Crystal record: ThTlInF6 (P-6)

ThTlInF6 was derived from ThTl2F6 (P-62m) by replacing 50% of the Tl by In in an ordered pattern.

How was it computed?
Structure relaxed by r2SCAN in our DFT code. Also run on that structure: the hybrid HSE06 (our DFT code). Relaxed separately: PBEsol (our DFT code) and the machine-learned potential SevenNet-l3i5.

Computing times, on virtual CPUs of a shared Intel Xeon server
Method | k-points | One run
r2SCAN (our DFT code) | 5×5×7 | 97 s on 1 CPU
PBEsol (our DFT code) | 5×5×7 | 52 s on 1 CPU
rSCAN (VASP) | 5×5×7 | not given
SCAN+rVV10 (VASP) | 5×5×7 | not given
HSE06 (our DFT code) | 3×3×4 | 3.4 min on 1 CPU
DD-r2SCANH (our DFT code) | 3×3×4 | 3.8 min on 1 CPU
SevenNet-l3i5 | n/a | 1.3 s on 1 CPU
One run is the wall time to compute the 9-atom cell from scratch, at fixed geometry with those k-points, plus any analysis of its bands, orbitals and charges, which differs between methods. One run of DD-r2SCANH (our DFT code) leaves out the run for its permittivity.

Spin-orbit coupling is left out of the properties listed below, though the crystal holds Th and Tl.

Where are the atoms?
The crystal is hexagonal, P-6 (No. 174), with a = 6.854 Å, c = 3.842 Å. Its sites are F 3j (0.0080, 0.2248, 0), 3k (0.3366, 0.3289, 1/2); In 1c (1/3, 2/3, 0); Tl 1e (2/3, 1/3, 0); Th 1b (0, 0, 1/2).

What does the calculation predict?
Band gap (eV): r2SCAN gives 2.78, HSE06 gives 3.36, PBEsol gives 2.50
Formation energy (eV/atom): r2SCAN gives −3.294, PBEsol gives −3.026, SevenNet-l3i5 gives −3.120
Volume per atom (Å³): r2SCAN gives 17.37, PBEsol gives 17.04, SevenNet-l3i5 gives 18.06
Harmonic-mean electron mass (m_e): r2SCAN gives 0.562, PBEsol gives 0.564
Harmonic-mean hole mass (m_e): r2SCAN gives 1.41, PBEsol gives 1.37
Mean electronic permittivity: r2SCAN gives 3.34, PBEsol gives 3.54

In r2SCAN the gap is direct; the valence edge is mainly In s; the conduction edge is mainly In p and Tl p. The hybrid DD-r2SCANH in our DFT code disagrees on the band gap, giving 4.45 eV.

What is known of its stability?
At 0 K, r2SCAN finds a vibration that is very soft or unstable.